Relaxed structures: Y2Pt4ZnGa3

In Y2Pt4ZnGa3, one Ga atom in 9 (8-fold site) was replaced by Ge or In. All runs used one cell of 30 atoms, in which the atoms and the lattice relaxed.

Y2Pt4ZnGa3 (C222), relaxed in PBEsol (GPAW):
{"group": "C222", "cell": {"a": 5.701, "b": 5.702, "c": 11.049}, "sites": [["Ga", "2d", 0, 0, 0.5], ["Ga", "4k", 0.25, 0.25, 0.8651], ["Pt", "2a", 0, 0, 0], ["Pt", "2b", 0, 0.5, 0], ["Pt", "4k", 0.25, 0.25, 0.6436], ["Y", "4k", 0.25, 0.25, 0.254], ["Zn", "2c", 0, 0.5, 0.5]]}

Y2Pt4ZnGa3 (started in C222), relaxed in SG4 (VASP):
{"group": "P-4m2", "cell": {"a": 4.027, "c": 11.018}, "sites": [["Ga", "1d", 0, 0, 0.5], ["Ga", "2g", 0, 0.5, 0.1346], ["Pt", "1a", 0, 0, 0], ["Pt", "1b", 0.5, 0.5, 0], ["Pt", "2g", 0, 0.5, 0.356], ["Y", "2g", 0, 0.5, 0.7473], ["Zn", "1c", 0.5, 0.5, 0.5]]}

Y2Pt4ZnGa3 (started in C222), relaxed in r2SCAN (VASP):
{"group": "P-4m2", "cell": {"a": 4.069, "c": 10.991}, "sites": [["Ga", "1d", 0, 0, 0.5], ["Ga", "2g", 0, 0.5, 0.1336], ["Pt", "1a", 0, 0, 0], ["Pt", "1b", 0.5, 0.5, 0], ["Pt", "2g", 0, 0.5, 0.3566], ["Y", "2g", 0, 0.5, 0.7467], ["Zn", "1c", 0.5, 0.5, 0.5]]}

Ge substituting for Ga (8-fold site) in Y2Pt4ZnGa3 (C222), 1 in 9, relaxed in PBEsol (GPAW):
{"group": "C222", "cell": {"a": 5.724, "b": 17.174, "c": 10.961}, "sites": [["Ga", "4h", 0, 0.333, 0.5], ["Ga", "4k", 0.25, 0.25, 0.1344], ["Ga", "8l", 0.2499, 0.4167, 0.8644], ["Ge", "2d", 0, 0, 0.5], ["Pt", "2a", 0, 0, 0], ["Pt", "2b", 0, 0.5, 0], ["Pt", "4g", 0, 0.1664, 0], ["Pt", "4g", 0, 0.3334, 0], ["Pt", "4k", 0.25, 0.25, 0.3566], ["Pt", "8l", 0.2471, 0.0829, 0.6414], ["Y", "4k", 0.25, 0.25, 0.7466], ["Y", "8l", 0.2475, 0.4164, 0.2543], ["Zn", "2c", 0, 0.5, 0.5], ["Zn", "4h", 0, 0.1682, 0.5]]}

Ge substituting for Ga (8-fold site) in Y2Pt4ZnGa3 (C222), 1 in 9, relaxed in SG4 (VASP):
{"group": "C222", "cell": {"a": 5.715, "b": 17.144, "c": 10.938}, "sites": [["Ga", "4h", 0, 0.333, 0.5], ["Ga", "4k", 0.25, 0.25, 0.1341], ["Ga", "8l", 0.2499, 0.4167, 0.8647], ["Ge", "2d", 0, 0, 0.5], ["Pt", "2a", 0, 0, 0], ["Pt", "2b", 0, 0.5, 0], ["Pt", "4g", 0, 0.1664, 0], ["Pt", "4g", 0, 0.3334, 0], ["Pt", "4k", 0.25, 0.25, 0.3561], ["Pt", "8l", 0.2473, 0.083, 0.6419], ["Y", "4k", 0.25, 0.25, 0.7477], ["Y", "8l", 0.2478, 0.4165, 0.2532], ["Zn", "2c", 0, 0.5, 0.5], ["Zn", "4h", 0, 0.1682, 0.5]]}

In substituting for Ga (8-fold site) in Y2Pt4ZnGa3 (C222), 1 in 9, relaxed in PBEsol (GPAW):
{"group": "C222", "cell": {"a": 5.685, "b": 17.063, "c": 11.228}, "sites": [["Ga", "4h", 0, 0.3307, 0.5], ["Ga", "4k", 0.25, 0.25, 0.1332], ["Ga", "8l", 0.2495, 0.417, 0.8664], ["In", "2d", 0, 0, 0.5], ["Pt", "2a", 0, 0, 0], ["Pt", "2b", 0, 0.5, 0], ["Pt", "4g", 0, 0.1665, 0], ["Pt", "4g", 0, 0.3335, 0], ["Pt", "4k", 0.25, 0.25, 0.3522], ["Pt", "8l", 0.2351, 0.4116, 0.6489], ["Y", "4k", 0.25, 0.25, 0.7507], ["Y", "8l", 0.2466, 0.0834, 0.2509], ["Zn", "2c", 0, 0.5, 0.5], ["Zn", "4h", 0, 0.1678, 0.5]]}

In substituting for Ga (8-fold site) in Y2Pt4ZnGa3 (C222), 1 in 9, relaxed in SG4 (VASP):
{"group": "C222", "cell": {"a": 5.678, "b": 17.04, "c": 11.201}, "sites": [["Ga", "4h", 0, 0.3306, 0.5], ["Ga", "4k", 0.25, 0.25, 0.133], ["Ga", "8l", 0.2493, 0.417, 0.8666], ["In", "2d", 0, 0, 0.5], ["Pt", "2a", 0, 0, 0], ["Pt", "2b", 0, 0.5, 0], ["Pt", "4g", 0, 0.1665, 0], ["Pt", "4g", 0, 0.3335, 0], ["Pt", "4k", 0.25, 0.25, 0.3518], ["Pt", "8l", 0.2347, 0.4113, 0.6492], ["Y", "4k", 0.25, 0.25, 0.7522], ["Y", "8l", 0.2462, 0.0834, 0.2494], ["Zn", "2c", 0, 0.5, 0.5], ["Zn", "4h", 0, 0.168, 0.5]]}

In substituting for Ga (8-fold site) in Y2Pt4ZnGa3 (C222), 1 in 9, relaxed in r2SCAN (VASP):
{"group": "C222", "cell": {"a": 5.749, "b": 17.255, "c": 11.14}, "sites": [["Ga", "4h", 0, 0.3307, 0.5], ["Ga", "4k", 0.25, 0.25, 0.1318], ["Ga", "8l", 0.2497, 0.417, 0.8677], ["In", "2d", 0, 0, 0.5], ["Pt", "2a", 0, 0, 0], ["Pt", "2b", 0, 0.5, 0], ["Pt", "4g", 0, 0.1666, 0], ["Pt", "4g", 0, 0.3335, 0], ["Pt", "4k", 0.25, 0.25, 0.3529], ["Pt", "8l", 0.2347, 0.4113, 0.6482], ["Y", "4k", 0.25, 0.25, 0.7513], ["Y", "8l", 0.2474, 0.0836, 0.2495], ["Zn", "2c", 0, 0.5, 0.5], ["Zn", "4h", 0, 0.1681, 0.5]]}
